Relaxed structures from a DFT study of N on O's site in GeO2 (P42/mnm)

They can include metastable forms and reference structures, such as a clean host or a free molecule. Learned potentials proposed many of the starting structures, and made any amorphous part.

A periodic cell (Ge32NO63, charge -1), relaxed in r2SCAN:
96
Lattice="0 8.8233 -5.7402 8.8233 0 -5.7402 -8.8233 0 -5.7402" pbc="T T T"
O 0.827 7.923 -15.763
Ge -0.002 4.421 -14.349
O -1.354 7.473 -14.341
O 3.066 7.481 -14.349
Ge -0.004 8.821 -14.349
O 0.862 3.591 -12.933
O -0.869 5.275 -12.911
Ge -2.214 6.611 -12.915
Ge 2.208 6.618 -12.917
O -3.552 7.955 -12.91
O 0.853 7.957 -12.911
O 5.272 7.968 -12.915
O -1.348 3.062 -11.482
Ge 0.007 4.403 -11.482
O -3.073 5.75 -11.481
O 1.349 5.764 -11.481
O -5.764 7.479 -11.481
O -1.352 7.474 -11.481
O 3.065 7.483 -11.482
Ge -0.003 8.821 -11.481
Ge 2.171 2.175 -10.083
O -0.868 5.274 -10.052
Ge 6.628 6.629 -10.052
O -3.552 7.955 -10.052
O 0.854 7.958 -10.051
O -0.9 0.831 -10.023
Ge -2.199 2.2 -10.043
O -3.556 3.549 -10.045
O 0.862 3.592 -10.03
O 5.287 3.565 -10.043
O -5.275 5.27 -10.045
O 3.564 5.288 -10.044
Ge -6.625 6.626 -10.043
Ge -2.214 6.611 -10.047
Ge 2.208 6.619 -10.046
O 5.272 7.968 -10.048
Ge -4.403 -0.001 -8.609
O 1.339 1.339 -8.592
O -3.065 1.353 -8.609
O 5.758 1.353 -8.613
O -5.77 3.056 -8.595
O -1.345 3.069 -8.609
O 3.054 3.056 -8.628
Ge -4.421 4.404 -8.608
Ge -0.002 4.422 -8.613
Ge 4.402 4.404 -8.615
O -7.47 5.758 -8.609
O -3.067 5.757 -8.606
O 1.353 5.758 -8.613
O 5.756 5.757 -8.617
O -1.353 7.472 -8.621
O 3.066 7.481 -8.613
Ge -0.004 8.82 -8.613
O -5.231 0.865 -7.193
O -0.866 0.856 -7.171
O 3.557 0.861 -7.176
Ge -2.206 2.209 -7.176
Ge 2.204 2.205 -7.184
Ge 6.625 2.199 -7.179
O 5.267 3.548 -7.178
O -3.538 3.564 -7.179
O 0.859 3.557 -7.176
O -5.259 5.288 -7.179
O -0.856 5.274 -7.175
O 3.548 5.27 -7.178
Ge -2.196 6.629 -7.171
Ge 2.199 6.626 -7.179
O 0.829 7.924 -7.199
Ge -6.65 2.172 -7.139
Ge -4.421 0.009 -5.741
Ge 4.412 0.007 -5.741
Ge -8.767 0.058 -5.741
N -7.477 1.346 -5.741
O -3.059 1.35 -5.741
O 1.347 1.346 -5.741
O 5.752 1.355 -5.741
O -5.73 3.096 -5.741
O -1.342 3.067 -5.741
O 3.062 3.064 -5.741
Ge -4.414 4.41 -5.741
Ge 0.006 4.413 -5.741
Ge 4.407 4.408 -5.741
O -3.061 5.763 -5.741
O 1.355 5.753 -5.741
O -1.335 7.491 -5.741
O -5.233 0.865 -4.29
O -0.866 0.856 -4.311
O 3.557 0.861 -4.306
Ge -2.206 2.209 -4.306
Ge 2.204 2.205 -4.298
O 0.858 3.556 -4.306
O -0.856 5.274 -4.308
Ge -4.403 0 -2.873
O 1.339 1.339 -2.89
O -1.344 3.068 -2.873
O -0.9 0.831 -1.459

A periodic cell (Ge32NO63, charge +1), relaxed in r2SCAN:
96
Lattice="0 8.8233 -5.7402 8.8233 0 -5.7402 -8.8233 0 -5.7402" pbc="T T T"
O 0.88 8.021 -15.794
O 1.334 5.792 -14.367
O -1.327 7.478 -14.342
O 0.886 3.614 -13.012
O -0.866 5.28 -12.941
Ge -2.192 6.624 -12.915
Ge 2.202 6.6 -12.914
O -3.539 7.969 -12.924
O 0.866 7.958 -12.9
O 5.276 7.963 -12.896
Ge -0.02 4.364 -11.581
Ge -0.059 0.057 -11.452
O -1.427 3.083 -11.527
Ge -4.416 4.419 -11.478
O -3.031 5.745 -11.472
O 1.358 5.69 -11.465
O 5.752 5.793 -11.465
O -1.318 7.447 -11.466
O -5.734 7.472 -11.469
O 3.053 7.466 -11.479
O 7.473 7.497 -11.468
Ge -4.363 8.79 -11.486
Ge 0.01 8.822 -11.469
N 1.189 1.637 -11.358
O 0.776 2.928 -10.575
Ge -2.234 2.208 -10.054
O -0.759 5.154 -10.058
O -0.936 0.841 -10
Ge 2.432 2.126 -10
O -3.551 3.562 -10.045
O 5.283 3.566 -10.031
O -5.264 5.279 -10.04
O 3.559 5.282 -10.04
Ge -6.613 6.638 -10.042
Ge -2.19 6.614 -10.042
Ge 2.2 6.608 -10.046
Ge 6.614 6.653 -10.033
O -3.516 7.944 -10.035
O 0.865 7.958 -10.032
O 5.254 7.981 -10.025
Ge -4.437 0.017 -8.597
Ge 0.019 0.013 -8.598
O -3.095 1.381 -8.592
O 1.39 1.351 -8.594
O -5.727 3.06 -8.61
O -1.307 3.062 -8.624
O 3.039 3.117 -8.603
Ge -4.4 4.416 -8.609
Ge 4.429 4.453 -8.607
O -3.018 5.745 -8.612
O 1.333 5.709 -8.614
O 5.765 5.779 -8.605
O -1.297 7.431 -8.604
O -5.746 7.473 -8.599
O 3.043 7.468 -8.601
Ge -4.382 8.782 -8.585
Ge -0.108 4.49 -8.489
O -0.853 0.857 -7.166
O 3.56 0.86 -7.175
Ge -2.198 2.205 -7.17
Ge 2.201 2.2 -7.158
Ge 6.573 2.204 -7.193
Ge -6.607 2.267 -7.17
O -3.504 3.587 -7.178
O 0.841 3.566 -7.182
O 5.239 3.555 -7.186
O -5.257 5.273 -7.179
O 3.555 5.291 -7.168
Ge -2.219 6.649 -7.157
Ge 2.206 6.63 -7.158
O -5.314 0.839 -7.133
O -0.894 5.301 -7.101
O 0.89 8.039 -7.131
Ge 4.39 0.005 -5.722
O -3.061 1.348 -5.739
O 5.728 1.345 -5.74
O 1.341 1.357 -5.727
O -5.657 3.064 -5.729
O -1.334 3.061 -5.737
O 3.053 3.073 -5.738
Ge -4.375 4.433 -5.738
Ge 0.007 4.413 -5.711
O 1.34 5.776 -5.737
O -5.205 0.788 -4.296
O -0.862 0.845 -4.298
O 3.529 0.857 -4.293
Ge -2.198 2.208 -4.304
Ge 2.204 2.214 -4.293
O 0.868 3.566 -4.309
O -0.873 5.283 -4.314
Ge 0.013 0.018 -2.857
O -3.082 1.344 -2.882
O 1.343 1.371 -2.857
O -1.353 3.065 -2.875
Ge -0.017 4.436 -2.906
O -0.91 0.847 -1.449

A periodic cell (Ge32NO63, atomic moments summing to 0.7 μB), relaxed in r2SCAN:
96
Lattice="0 8.8233 -5.7402 8.8233 0 -5.7402 -8.8233 0 -5.7402" pbc="T T T"
O 0.853 7.95 -15.776
Ge 0 4.412 -14.349
O -1.346 7.474 -14.348
O 0.86 3.556 -12.91
O -0.86 5.271 -12.914
Ge -2.203 6.619 -12.914
Ge 2.209 6.618 -12.915
O -3.549 7.963 -12.915
O 0.859 7.962 -12.912
O 5.272 7.965 -12.915
O -1.337 3.057 -11.479
Ge -4.409 4.413 -11.479
Ge -0.001 4.422 -11.48
O -3.063 5.761 -11.479
O 1.351 5.76 -11.479
O -5.763 7.483 -11.479
O -1.345 7.476 -11.479
O 3.067 7.477 -11.479
Ge -4.399 8.82 -11.48
O -0.873 0.849 -10.036
Ge -2.207 2.204 -10.042
Ge 2.222 2.22 -10.027
O -3.547 3.556 -10.046
O 0.858 3.556 -10.048
O 5.28 3.56 -10.041
O -5.268 5.273 -10.046
O -0.86 5.271 -10.044
O 3.56 5.278 -10.041
Ge -6.618 6.615 -10.042
Ge -2.203 6.619 -10.044
Ge 2.209 6.619 -10.044
Ge 6.616 6.614 -10.039
O -3.55 7.964 -10.044
O 0.859 7.963 -10.046
O 5.272 7.964 -10.043
Ge 0.004 0.002 -8.606
O 1.35 1.349 -8.594
O -3.069 1.351 -8.606
O 5.754 1.351 -8.612
O -5.751 3.07 -8.62
O -1.343 3.063 -8.61
O 3.072 3.07 -8.6
Ge -4.406 4.416 -8.61
Ge 0.001 4.412 -8.609
Ge 4.417 4.416 -8.609
O -7.472 5.754 -8.606
O -3.063 5.76 -8.612
O 1.352 5.753 -8.612
O 5.76 5.76 -8.605
O -5.758 7.478 -8.61
O -1.346 7.475 -8.611
O 3.065 7.478 -8.607
Ge -4.41 8.822 -8.608
O -5.266 0.856 -7.17
O -0.86 0.857 -7.173
O 3.557 0.858 -7.173
Ge -6.6 2.221 -7.191
Ge -2.204 2.207 -7.174
Ge 2.206 2.205 -7.171
Ge 6.616 2.204 -7.176
O -3.543 3.56 -7.177
O 0.861 3.556 -7.173
O 5.275 3.556 -7.172
O -5.263 5.277 -7.178
O -0.858 5.27 -7.175
O 3.556 5.272 -7.172
Ge -2.207 6.614 -7.179
Ge 2.206 6.615 -7.176
O 0.852 7.95 -7.182
Ge 0.001 0 -5.739
Ge 4.414 -0.001 -5.739
N -7.487 1.335 -5.74
O 1.348 1.347 -5.739
O 5.758 1.348 -5.739
O -3.062 1.35 -5.739
O -5.738 3.083 -5.739
O -1.344 3.064 -5.739
O 3.067 3.065 -5.74
Ge -4.407 4.415 -5.739
Ge 0.001 4.412 -5.739
O -3.063 5.76 -5.739
O 1.348 5.758 -5.739
O -1.355 7.465 -5.739
Ge -0.026 8.796 -5.739
O -5.266 0.856 -4.309
O -0.86 0.857 -4.306
O 3.556 0.859 -4.305
Ge -2.204 2.208 -4.303
Ge 2.206 2.205 -4.309
O 0.861 3.556 -4.304
O -0.859 5.269 -4.302
Ge 0.004 0.002 -2.872
Ge 4.413 -0.001 -2.87
O 1.35 1.349 -2.884
O -1.343 3.062 -2.868
O -0.873 0.849 -1.442

A periodic cell (Ge78NO155, charge -1), relaxed in r2SCAN:
234
Lattice="0 13.235 2.8701 -13.235 0 2.8701 8.8233 4.4117 11.4803" pbc="T T T"
O -5.269 0.859 1.435
Ge -2.197 2.197 1.438
O -0.868 5.281 1.433
O -0.899 0.832 1.461
Ge -13.179 0.057 2.87
N -11.889 1.346 2.87
O -7.463 1.347 2.87
O 1.339 1.34 2.892
O -3.077 1.357 2.879
O -10.144 3.093 2.87
O -5.753 3.066 2.871
O -1.351 3.07 2.875
Ge -8.831 4.405 2.87
Ge -4.409 4.412 2.87
Ge -0.004 4.423 2.871
O -7.477 5.759 2.87
O -3.066 5.764 2.873
O 1.344 5.775 2.876
O -5.759 7.478 2.87
O -1.348 7.482 2.873
Ge -4.407 8.829 2.871
Ge 0.003 8.829 2.871
O -3.06 10.175 2.871
O -1.337 11.9 2.87
O -9.64 0.861 4.323
Ge -11.064 2.174 4.268
Ge -6.618 2.21 4.306
Ge -2.205 2.208 4.306
Ge 2.204 2.205 4.294
O -12.376 3.597 4.324
O -7.951 3.562 4.311
O -3.551 3.559 4.308
O 0.857 3.561 4.308
O -9.674 5.286 4.31
O -5.269 5.274 4.305
O -0.861 5.277 4.309
Ge -11.027 6.62 4.306
Ge -6.622 6.618 4.306
Ge -2.206 6.622 4.307
Ge 2.206 6.623 4.305
O -7.966 7.968 4.306
O -3.554 7.967 4.306
O 0.857 7.967 4.309
O -9.681 9.688 4.304
O -5.27 9.683 4.304
O -0.857 9.682 4.309
Ge -6.616 11.032 4.305
Ge -2.192 11.044 4.301
O 0.83 12.336 4.332
O -3.553 12.38 4.306
O -10.182 3.055 5.725
O -5.754 3.066 5.743
O -1.347 3.068 5.743
O 3.063 3.065 5.736
Ge -8.838 4.399 5.736
Ge -4.412 4.415 5.74
Ge 0.002 4.413 5.739
O -7.479 5.758 5.741
O -3.065 5.763 5.743
O 1.347 5.763 5.741
O -10.171 7.485 5.743
O -5.76 7.478 5.739
O -1.348 7.479 5.744
O 3.065 7.478 5.742
Ge -8.826 8.831 5.74
Ge -4.41 8.828 5.74
Ge 0.001 8.826 5.744
O -11.881 10.164 5.741
O -7.47 10.166 5.74
O -3.064 10.172 5.736
O 1.356 10.158 5.75
O -10.176 11.889 5.74
O -5.751 11.885 5.74
Ge -8.831 13.243 5.74
Ge -4.411 13.238 5.741
Ge -0.001 13.235 5.743
O -1.352 11.884 5.754
Ge -6.616 2.209 7.176
Ge -2.205 2.208 7.175
O -7.968 3.552 7.174
O -3.552 3.556 7.174
O 0.859 3.555 7.176
O 5.266 3.553 7.17
O -9.686 5.27 7.173
O -5.271 5.273 7.174
O -0.857 5.272 7.175
O 3.55 5.27 7.171
Ge -6.623 6.618 7.172
Ge -2.206 6.619 7.18
Ge 2.206 6.618 7.175
O -7.967 7.968 7.175
O -3.553 7.967 7.175
O 0.857 7.962 7.179
O -9.682 9.688 7.177
O -5.269 9.684 7.176
O -0.86 9.679 7.18
O 3.555 9.683 7.178
Ge -11.04 11.038 7.179
Ge -6.617 11.032 7.174
Ge -2.209 11.028 7.176
Ge 2.205 11.03 7.178
O -7.957 12.369 7.173
O -3.555 12.378 7.178
O 0.854 12.369 7.185
O -5.27 14.095 7.178
O -0.866 14.091 7.185
O -5.761 3.065 8.609
O -1.345 3.065 8.608
O 3.066 3.065 8.606
Ge -8.826 4.412 8.606
Ge -4.411 4.414 8.609
Ge 0.001 4.414 8.611
Ge 4.413 4.414 8.607
O -7.48 5.761 8.607
O -3.064 5.76 8.609
O 1.35 5.76 8.609
O 5.746 5.768 8.6
O -5.762 7.478 8.606
O -1.348 7.476 8.615
O 3.066 7.478 8.609
Ge -8.824 8.829 8.61
Ge -4.412 8.823 8.611
Ge -0.001 8.822 8.615
Ge 4.416 8.824 8.611
O -7.474 10.171 8.611
O -3.066 10.172 8.611
O 1.349 10.167 8.614
O -10.168 11.885 8.616
O -5.757 11.889 8.612
O -1.348 11.887 8.612
O 3.065 11.886 8.615
Ge -8.815 13.233 8.61
Ge -4.412 13.238 8.611
Ge 0 13.236 8.612
Ge 4.409 13.236 8.609
O -7.462 14.581 8.616
O -3.066 14.586 8.613
O 1.347 14.583 8.611
O -3.558 3.546 10.036
O 0.864 3.551 10.041
O -5.278 5.267 10.036
O -0.852 5.27 10.043
O 3.554 5.27 10.041
Ge -6.617 6.618 10.043
Ge 2.21 6.619 10.045
Ge 6.625 6.608 10.042
O -7.965 7.968 10.042
O -3.555 7.97 10.043
O 0.858 7.961 10.047
O 5.275 7.966 10.044
O -5.272 9.687 10.042
O -0.861 9.68 10.047
O 3.556 9.681 10.046
Ge -6.617 11.031 10.045
Ge -2.204 11.032 10.045
Ge 2.206 11.026 10.049
O -7.962 12.375 10.048
O -3.552 12.38 10.044
O 0.86 12.376 10.047
O 5.271 12.379 10.045
O -9.677 14.093 10.047
O -5.267 14.096 10.048
O -0.857 14.096 10.046
O 3.555 14.095 10.046
Ge 2.206 15.442 10.04
Ge -2.207 6.616 10.056
Ge -4.414 4.411 11.477
Ge 0.011 4.409 11.48
Ge 4.416 4.416 11.479
O -3.072 5.751 11.458
O 1.363 5.757 11.475
O 5.751 5.766 11.48
O -5.764 7.481 11.475
O -1.358 7.466 11.495
O 3.072 7.477 11.478
O 7.475 7.473 11.48
Ge -4.415 8.833 11.481
Ge -0.012 8.81 11.485
Ge 4.418 8.822 11.481
O -7.477 10.175 11.48
O -3.067 10.185 11.475
O 1.346 10.168 11.479
O 5.754 10.178 11.481
O -5.759 11.891 11.479
O -1.347 11.894 11.478
O 3.066 11.889 11.482
Ge -4.41 13.235 11.48
Ge 0.002 13.235 11.481
Ge 4.416 13.239 11.481
O -7.476 14.582 11.48
O -3.062 14.582 11.478
O 1.35 14.583 11.478
O 5.76 14.584 11.485
O -5.311 5.244 12.888
O -0.816 5.272 12.897
Ge 2.208 6.621 12.915
O -3.552 8.008 12.898
O 0.873 7.973 12.91
O 5.276 7.968 12.917
O -5.279 9.691 12.918
O -0.85 9.697 12.91
O 3.556 9.683 12.915
Ge -6.616 11.03 12.917
Ge -2.203 11.03 12.915
Ge 2.205 11.026 12.915
Ge 6.619 11.032 12.916
O -3.553 12.377 12.913
O 0.861 12.378 12.916
O 5.27 12.378 12.917
O -5.27 14.093 12.913
O -0.854 14.097 12.912
O 3.554 14.094 12.915
O 7.968 14.095 12.914
Ge -6.62 15.439 12.915
Ge -2.205 15.443 12.914
Ge 2.209 15.442 12.914
Ge 6.632 15.455 12.921
O 5.27 16.791 12.912
Ge -2.24 6.584 12.952
O -1.347 11.894 14.35
Ge -4.409 13.237 14.35
O -3.055 14.571 14.342
O 1.351 14.582 14.348
O -5.765 16.296 14.337
O -1.343 16.297 14.346
O 3.069 16.3 14.348
Ge -4.406 8.817 14.351
O -3.066 10.183 14.35
O -5.763 11.896 14.351
Ge -0.001 13.238 14.351
O -3.553 12.378 15.786
Ge -2.216 15.45 15.782
O -3.582 16.748 15.759
O 0.868 16.78 15.788

A periodic cell (Ge78NO155, atomic moments summing to 0.7 μB), relaxed in r2SCAN:
234
Lattice="0 13.235 2.8701 -13.235 0 2.8701 8.8233 4.4117 11.4803" pbc="T T T"
O -0.875 0.849 1.444
O -5.27 0.858 1.435
Ge -2.207 2.204 1.437
O -0.862 5.273 1.436
N -11.9 1.336 2.87
O -7.472 1.349 2.87
O 1.349 1.35 2.887
O -3.069 1.351 2.873
O -10.151 3.084 2.87
O -5.756 3.065 2.87
O -1.348 3.065 2.871
Ge -8.819 4.416 2.87
Ge -4.41 4.413 2.87
Ge -0.002 4.413 2.872
O -7.473 5.762 2.87
O -3.064 5.761 2.87
O 1.348 5.759 2.87
O -5.757 7.478 2.87
O -1.348 7.477 2.87
Ge -4.411 8.824 2.87
Ge 0 8.823 2.87
O -3.066 10.169 2.87
O -1.356 11.879 2.87
Ge -0.025 13.21 2.87
O -9.675 0.856 4.302
Ge -11.017 2.218 4.318
Ge -6.616 2.209 4.306
Ge -2.206 2.206 4.306
Ge 2.204 2.204 4.31
O -12.379 3.56 4.302
O -7.957 3.56 4.309
O -3.552 3.555 4.305
O 0.859 3.556 4.306
O -9.675 5.278 4.308
O -5.269 5.272 4.305
O -0.859 5.271 4.305
Ge -11.026 6.619 4.306
Ge -6.616 6.62 4.306
Ge -2.205 6.618 4.304
Ge 2.206 6.618 4.305
O -7.964 7.966 4.306
O -3.553 7.965 4.305
O 0.858 7.964 4.305
O -9.68 9.684 4.306
O -5.269 9.681 4.306
O -0.859 9.681 4.306
Ge -6.615 11.027 4.306
Ge -2.21 11.024 4.31
O -3.554 12.376 4.306
O 0.85 12.361 4.314
O -10.166 3.069 5.747
O -5.756 3.064 5.741
O -1.347 3.065 5.74
O 3.065 3.065 5.741
Ge -8.818 4.417 5.741
Ge -4.411 4.413 5.74
Ge 0.001 4.413 5.74
O -7.473 5.763 5.741
O -3.063 5.76 5.739
O 1.348 5.76 5.74
O -10.171 7.479 5.742
O -5.758 7.477 5.74
O -1.347 7.477 5.739
O 3.065 7.477 5.74
Ge -8.823 8.824 5.741
Ge -4.411 8.822 5.741
Ge 0.001 8.823 5.741
O -11.886 10.169 5.74
O -7.475 10.171 5.741
O -3.066 10.169 5.743
O 1.351 10.166 5.742
O -10.176 11.894 5.74
O -5.758 11.887 5.741
O -1.349 11.886 5.742
Ge -8.811 13.231 5.74
Ge -4.411 13.236 5.741
Ge 0.004 13.238 5.744
Ge -6.617 2.207 7.175
Ge -2.205 2.206 7.175
O -7.962 3.556 7.176
O -3.552 3.554 7.174
O 0.859 3.554 7.176
O 5.27 3.554 7.175
O -9.68 5.273 7.176
O -5.269 5.271 7.174
O -0.858 5.271 7.174
O 3.553 5.271 7.174
Ge -6.616 6.619 7.176
Ge -2.205 6.618 7.173
Ge 2.207 6.618 7.175
O -7.964 7.966 7.176
O -3.553 7.965 7.175
O 0.859 7.964 7.176
O -9.68 9.684 7.175
O -5.269 9.681 7.176
O -0.858 9.682 7.176
O 3.555 9.683 7.175
Ge -11.03 11.028 7.176
Ge -6.614 11.028 7.176
Ge -2.204 11.031 7.176
Ge 2.205 11.03 7.175
O -7.961 12.374 7.177
O -3.554 12.377 7.176
O 0.858 12.375 7.179
O -5.271 14.094 7.176
O -0.86 14.093 7.178
O -5.758 3.064 8.609
O -1.346 3.064 8.61
O 3.065 3.064 8.611
Ge -8.822 4.413 8.61
Ge -4.411 4.412 8.609
Ge 0.001 4.412 8.609
Ge 4.412 4.412 8.609
O -7.475 5.761 8.61
O -3.064 5.759 8.605
O 1.349 5.759 8.61
O 5.754 5.763 8.608
O -5.758 7.477 8.611
O -1.347 7.476 8.609
O 3.066 7.476 8.61
Ge -8.823 8.824 8.611
Ge -4.41 8.824 8.61
Ge 0.001 8.824 8.611
Ge 4.412 8.824 8.61
O -7.475 10.171 8.611
O -3.064 10.172 8.61
O 1.349 10.171 8.611
O -10.17 11.888 8.61
O -5.758 11.888 8.611
O -1.348 11.889 8.612
O 3.065 11.888 8.61
Ge -8.822 13.233 8.611
Ge -4.411 13.236 8.611
Ge 0 13.235 8.612
Ge 4.412 13.236 8.61
O -7.476 14.583 8.61
O -3.065 14.584 8.611
O 1.347 14.583 8.615
O -3.554 3.551 10.042
O 0.86 3.552 10.045
O -5.272 5.269 10.042
O -0.856 5.27 10.044
O 3.553 5.269 10.045
Ge -6.617 6.618 10.045
Ge -2.208 6.615 10.04
Ge 2.206 6.618 10.045
Ge 6.616 6.616 10.044
O -7.963 7.966 10.045
O -3.553 7.967 10.044
O 0.861 7.967 10.045
O 5.273 7.967 10.045
O -5.27 9.683 10.045
O -0.856 9.684 10.044
O 3.555 9.683 10.045
Ge -6.617 11.03 10.045
Ge -2.205 11.029 10.046
Ge 2.207 11.031 10.044
O -7.964 12.377 10.046
O -3.553 12.377 10.046
O 0.859 12.377 10.046
O 5.27 12.377 10.045
O -9.679 14.094 10.046
O -5.27 14.094 10.045
O -0.858 14.094 10.046
O 3.553 14.094 10.045
Ge 2.206 15.441 10.047
Ge -4.409 4.415 11.477
Ge 0.001 4.409 11.478
Ge 4.411 4.411 11.48
O -3.062 5.761 11.463
O 1.348 5.759 11.48
O 5.757 5.76 11.481
O -5.759 7.476 11.48
O -1.342 7.481 11.472
O 3.068 7.475 11.479
O 7.483 7.471 11.48
Ge -4.413 8.825 11.479
Ge 0.006 8.828 11.479
Ge 4.413 8.824 11.479
O -7.476 10.172 11.48
O -3.064 10.171 11.481
O 1.351 10.174 11.479
O 5.759 10.172 11.48
O -5.759 11.889 11.48
O -1.348 11.89 11.48
O 3.066 11.889 11.48
Ge -4.411 13.235 11.48
Ge 0.001 13.235 11.48
Ge 4.411 13.236 11.48
O -7.475 14.583 11.48
O -3.063 14.582 11.48
O 1.348 14.583 11.481
O 5.758 14.581 11.478
O -5.287 5.26 12.906
O -0.851 5.268 12.918
Ge -2.193 6.629 12.902
Ge 2.208 6.62 12.914
O -3.555 7.972 12.919
O 0.867 7.971 12.912
O 5.273 7.967 12.915
O -5.273 9.685 12.914
O -0.852 9.69 12.912
O 3.555 9.683 12.915
Ge -6.619 11.032 12.915
Ge -2.203 11.03 12.915
Ge 2.208 11.031 12.915
Ge 6.616 11.032 12.915
O -3.553 12.376 12.914
O 0.86 12.378 12.916
O 5.27 12.377 12.915
O -5.27 14.093 12.915
O -0.857 14.094 12.915
O 3.553 14.094 12.915
O 7.965 14.093 12.914
Ge -6.616 15.443 12.914
Ge -2.205 15.441 12.914
Ge 2.206 15.441 12.916
Ge 6.613 15.436 12.911
O 5.27 16.787 12.915
O -5.759 11.889 14.35
Ge -4.41 13.236 14.349
O -3.06 14.578 14.347
O -5.76 16.297 14.348
O -1.347 16.299 14.35
Ge -4.415 8.835 14.35
O -3.063 10.174 14.35
O -1.347 11.89 14.351
Ge 0.001 13.236 14.351
O 1.349 14.582 14.351
O 3.065 16.298 14.351
O -3.553 12.376 15.785
Ge -2.207 15.439 15.784
O -3.563 16.772 15.776
O 0.862 16.785 15.784

A periodic cell (Ge32NO63, charge +1), relaxed in HSE06:
96
Lattice="0 8.8233 -5.7402 8.8233 0 -5.7402 -8.8233 0 -5.7402" pbc="T T T"
O 0.864 8.021 -15.79
O 1.345 5.795 -14.365
O -1.339 7.475 -14.34
O 3.073 7.474 -14.341
O 0.874 3.613 -13.016
O -0.861 5.271 -12.937
Ge -2.191 6.62 -12.913
Ge 2.206 6.602 -12.911
O -3.547 7.97 -12.92
O 0.859 7.96 -12.899
O 5.268 7.966 -12.898
Ge -0.016 4.357 -11.582
Ge -0.063 0.054 -11.453
O -1.426 3.075 -11.528
O 1.361 5.693 -11.469
O -3.027 5.75 -11.469
O 5.755 5.795 -11.465
O -1.326 7.442 -11.463
O -5.746 7.476 -11.467
O 3.049 7.461 -11.475
O 7.459 7.497 -11.465
Ge -4.365 8.795 -11.491
Ge 0.012 8.82 -11.467
N 1.208 1.636 -11.368
O 0.804 2.921 -10.602
Ge -2.232 2.21 -10.053
O -0.738 5.131 -10.053
O -0.923 0.847 -10.004
Ge 2.437 2.122 -10.003
O -3.556 3.564 -10.046
O 5.284 3.574 -10.031
O -5.257 5.274 -10.042
O 3.562 5.277 -10.037
Ge -6.614 6.638 -10.04
Ge -2.208 6.631 -10.041
Ge 2.196 6.602 -10.045
Ge 6.61 6.65 -10.03
O -3.53 7.955 -10.036
O 0.861 7.961 -10.032
O 5.248 7.983 -10.025
Ge -4.435 0.015 -8.598
Ge 0.016 0.014 -8.596
O -3.081 1.38 -8.593
O 1.394 1.35 -8.592
O -5.737 3.063 -8.612
O -1.312 3.066 -8.617
O 3.043 3.099 -8.609
Ge -4.399 4.416 -8.61
Ge 4.429 4.45 -8.608
O 1.33 5.714 -8.608
O -3.016 5.752 -8.615
O 5.766 5.782 -8.602
O -1.311 7.433 -8.606
O 3.035 7.46 -8.599
Ge -4.384 8.786 -8.581
Ge -0.12 4.503 -8.477
O -0.848 0.852 -7.164
O 3.564 0.852 -7.17
Ge -2.199 2.204 -7.169
Ge 2.197 2.197 -7.164
Ge 6.576 2.204 -7.191
Ge -6.602 2.272 -7.174
O -3.509 3.588 -7.182
O 0.829 3.58 -7.186
O 5.238 3.562 -7.185
O -5.249 5.271 -7.181
O 3.557 5.284 -7.167
Ge 2.206 6.63 -7.157
Ge -2.227 6.656 -7.157
O -5.3 0.839 -7.139
O -0.894 5.304 -7.097
O 0.877 8.035 -7.133
Ge 4.39 0.008 -5.72
O 5.734 1.348 -5.738
O -3.054 1.35 -5.737
O 1.345 1.361 -5.73
O -5.648 3.06 -5.735
O -1.34 3.059 -5.736
O 3.045 3.065 -5.742
Ge -4.376 4.429 -5.738
Ge 0.008 4.412 -5.707
Ge 4.404 4.417 -5.739
O 1.345 5.781 -5.735
O -5.198 0.797 -4.295
O -0.853 0.843 -4.298
O 3.536 0.855 -4.291
Ge -2.197 2.21 -4.303
Ge 2.203 2.21 -4.296
O 0.862 3.572 -4.31
O -0.863 5.279 -4.31
Ge 0.017 0.02 -2.856
O -3.075 1.347 -2.878
O 1.352 1.375 -2.862
O -1.359 3.061 -2.877
Ge -0.015 4.435 -2.906
O -0.902 0.846 -1.448
